Rb2PbCdI6 (P4/mmm)

This crystal was modelled from Cs2PbCdCl6 (P4/mmm; itself made from CsPbCl3 by substitution) by replacing Cs by Rb, then replacing Cl by I.

PBEsol: plane-wave DFT (GPAW), gave the structure
HSE06: hybrid DFT (VASP), at the PBEsol geometry
PET-MAD-S 1.6: machine-learned potential, relaxed for itself

Computing times, on virtual CPUs of a shared server
Method | k-points | One run
PBEsol (GPAW) | 4×4×2 | 2.5 min on 2 CPUs
r2SCAN (VASP) | 4×4×2 | not given
HSE06 (VASP) | 2×2×1 | not given
PET-MAD-S 1.6 | n/a | under 1 s on 1 CPU
One run is the wall time to compute the 10-atom cell from scratch, at fixed geometry with those k-points, plus any analysis of its bands, orbitals and charges, which differs between methods.

A machine-learned potential finds that this structure, once disturbed, distorts and gains at least 53 meV per atom. Spin-orbit coupling is left out of the properties listed below, though the crystal holds I and Pb. The formation energy's elemental references include the I2 molecule.

The crystal is tetragonal (P4/mmm). Its primitive cell in JSON:
{"lattice_angstrom": [[-6.1253, 0.0, 0.0], [0.0, -6.1253, 0.0], [0.0, 0.0, 11.9499]], "species": ["I", "I", "I", "I", "I", "I", "Cd", "Rb", "Rb", "Pb"], "fractional": [[0.0, 0.5, 0.0], [0.5, 0.0, 0.0], [0.5, 0.5, 0.7627], [0.0, 0.5, 0.5], [0.5, 0.0, 0.5], [0.5, 0.5, 0.2373], [0.5, 0.5, 0.0], [0.0, 0.0, 0.7757], [0.0, 0.0, 0.2243], [0.5, 0.5, 0.5]]}

Property | PBEsol | HSE06 | PET-MAD-S 1.6
Band gap (eV) | 0.17 | 0.87 | n/a
Formation energy (eV/atom) | −1.083 | n/a | −1.226
Volume per atom (Å³) | 44.83 | n/a | 46.61

At 0 K, PET-MAD-S 1.6 finds it unstable, with imaginary vibration at the zone centre (down to 36i cm⁻¹).